Crystal record: SnGeSb4Te8 (Cm)

The starting structure is that of GeSb2Te4 (R3m), with half of the Ge replaced by Sn in one ordered arrangement.

How was it computed?
GPAW relaxed the cell in PBE+D3(BJ), with GPAW's PBE PAW data sets, plane waves to 550 eV, Gaussian smearing of 0.02 eV, D3(BJ) dispersion. That geometry also served for the hybrid HSE06@PBE (GPAW).

Computing times, on virtual CPUs of a shared server
Method | k-points | One run
PBE+D3(BJ) (GPAW) | 5×3×5 | 12 min on 8 CPUs
HSE06@PBE (GPAW) | 3×2×3 | 9.1 min on 6 CPUs
One run is the wall time to compute the 14-atom cell from scratch, at fixed geometry with those k-points, plus any analysis of its bands, orbitals and charges, which differs between methods.

The HSE06@PBE k-mesh misses a band edge, which was reached by a step of 0.10 eV along the PBE+D3(BJ) bands. Spin-orbit coupling is left out of the properties listed below, though the crystal holds Te.

What does the calculation predict?
Band gap (eV): HSE06@PBE gives 0.24
Formation energy (eV/atom): PBE+D3(BJ) gives −0.140
Volume per atom (Å³): PBE+D3(BJ) gives 30.82

What has been measured?
A sample of this composition has been made, with a cell that fits R-3m (Welzmiller et al., 2014).

What is known of its stability?
At 0 K, the machine-learned potential MACE-MPA-0+D3(BJ) finds no imaginary vibration in a supercell of 28 atoms.

Where are the atoms?
The crystal is monoclinic (Cm). Its primitive cell in POSCAR format:
SnGeSb4Te8
1.0
0 4.276 0
-0.6681 0 7.3861
13.6638 -2.138 -0.0305
Ge Sn Sb Te
1 1 4 8
Direct
0.3521 0.7825 0.7042
0.8563 0.2864 0.7127
0.6417 0.2137 0.2834
0.4978 0.5004 0.9955
0.1421 0.7138 0.2841
0.9994 0.0002 0.9989
0.2974 0.4407 0.5947
0.2038 0.0685 0.4076
0.0682 0.357 0.1364
0.4355 0.1417 0.871
0.7988 0.9237 0.5976
0.7037 0.5682 0.4073
0.5685 0.8556 0.1371
0.9348 0.6476 0.8695